Cu4CrF7 (R3m)

The starting structure is that of Li4VF7 (F-43m), with V replaced by Cr, and Li replaced by Cu.

Method
VASP relaxed the atoms and the lattice in PBE+U, with PBE PAW potentials (F, Cr_pv, Cu), a 520 eV cutoff, Gaussian smearing of 0.05 eV, U = 3.7 eV on Cr d and 4×4×4 k-points along the computed cell's own vectors. r2SCAN was run once at that geometry, with no U, from the same starting spins. Its potential for Cr has the 3p shell in the core. The spins are collinear and spin–orbit coupling is left out, so no moment has an orbital part. An atom's moment is the part within a sphere round it, so the atoms' moments needn't add up to the cell's. In a test, such moments on V to Ni lay typically 0.2 to 0.4 μB from measured ordered moments. In a test, a search of spin orders like the one below ended with antiparallel spins for three in four known antiferromagnets, and with parallel ones for seven in eight ferromagnets.

Computing times, on virtual CPUs of a shared server
Method | k-points | Work | Runs | Total CPU time
PBE+U (VASP) | 4×4×4 | 1 cell of 24 atoms, relaxed | 16 | 13 h
r2SCAN (VASP) | 4×4×4 | 1 cell of 24 atoms, fixed geometry | 1 | 4.3 h
A total includes any relaxation, mostly from another method's geometry, and further runs for band edges, spin states, other properties or references, whose cells and meshes can differ.

A machine-learned potential finds that the relaxed structure, once disturbed, distorts and gains about 28 meV per atom or more. The PBE+U formation energy is against the pure elements, each relaxed by the same method but with no U on Cr. It includes the fitted corrections of Wang et al. (2021) that the Materials Project uses: −0.462 eV for each F and −1.999 eV for each Cr. In a test on known compounds, such values lay typically 0.05 eV per atom from measured enthalpies, and over 0.18 in one case of ten. It doesn't show whether the crystal is stable against other compounds.

Structure
The crystal is trigonal (R3m). Its 24-atom cell in POSCAR format:
Cu4CrF7
1.0
0 4.606 4.606
4.606 0 4.606
4.0683 4.0683 -8.6743
F Cr Cu
14 2 8
Direct
0.8414 0.4346 0.1175
0.4346 0.8414 0.1175
0.6406 0.6406 0.3551
0.6406 0.0739 0.3551
0.3768 0.3768 0.1304
0.8414 0.8414 0.1175
0.0739 0.6406 0.3551
0.3414 0.9346 0.6175
0.9346 0.3414 0.6175
0.1406 0.1406 0.8551
0.1406 0.5739 0.8551
0.8768 0.8768 0.6304
0.3414 0.3414 0.6175
0.5739 0.1406 0.8551
0.7489 0.7489 0.2466
0.2489 0.2489 0.7466
0.1604 0.1604 0.0761
0.7553 0.1604 0.0761
0.1604 0.7553 0.0761
0.4507 0.4507 0.3521
0.6604 0.6604 0.5761
0.2553 0.6604 0.5761
0.6604 0.2553 0.5761
0.9507 0.9507 0.8521

Spin moments in μB, in the same order of atoms:
PBE+U: 0.00 0.00 0.00 0.00 0.00 0.00 0.00 0.00 0.00 0.00 0.00 0.00 0.00 0.00 3.00 −3.00 0.02 0.02 0.02 0.01 −0.02 −0.02 −0.02 −0.01
r2SCAN: 0.00 0.00 0.01 0.01 0.00 0.00 0.01 0.00 0.00 −0.01 −0.01 0.00 0.00 −0.01 2.94 −2.94 0.02 0.02 0.02 0.02 −0.02 −0.02 −0.02 −0.02

Results
Net spin moment of the 24-atom cell: PBE+U gives 0.00 μB, r2SCAN gives 0.00 μB
Formation energy: PBE+U gives −1.785 eV/atom
Volume: PBE+U gives 14.86 Å³ per atom

In PBE+U the state given has antiparallel spins that cancel, and a gap at the computed k-points. Its spins started with sizes of 4 μB on Cr. The cell was doubled to hold this order. The crystal was first relaxed from a start with parallel spins, and two other patterns of signs were then tried at that geometry. The lower lay 1 meV per atom of Cr below the first state, so it was relaxed in its turn and is the one given. The first had parallel spins, with a net moment of 6.00 μB for this cell. So small a difference leaves the true order open. The relaxation kept the symmetry of the atoms and their starting spins. Any distortions of under 0.02 Å were then averaged out. The crystal started in the space group F-43m and ended in R3m. That change may belong to this one state at 0 K, and need not be seen in a sample.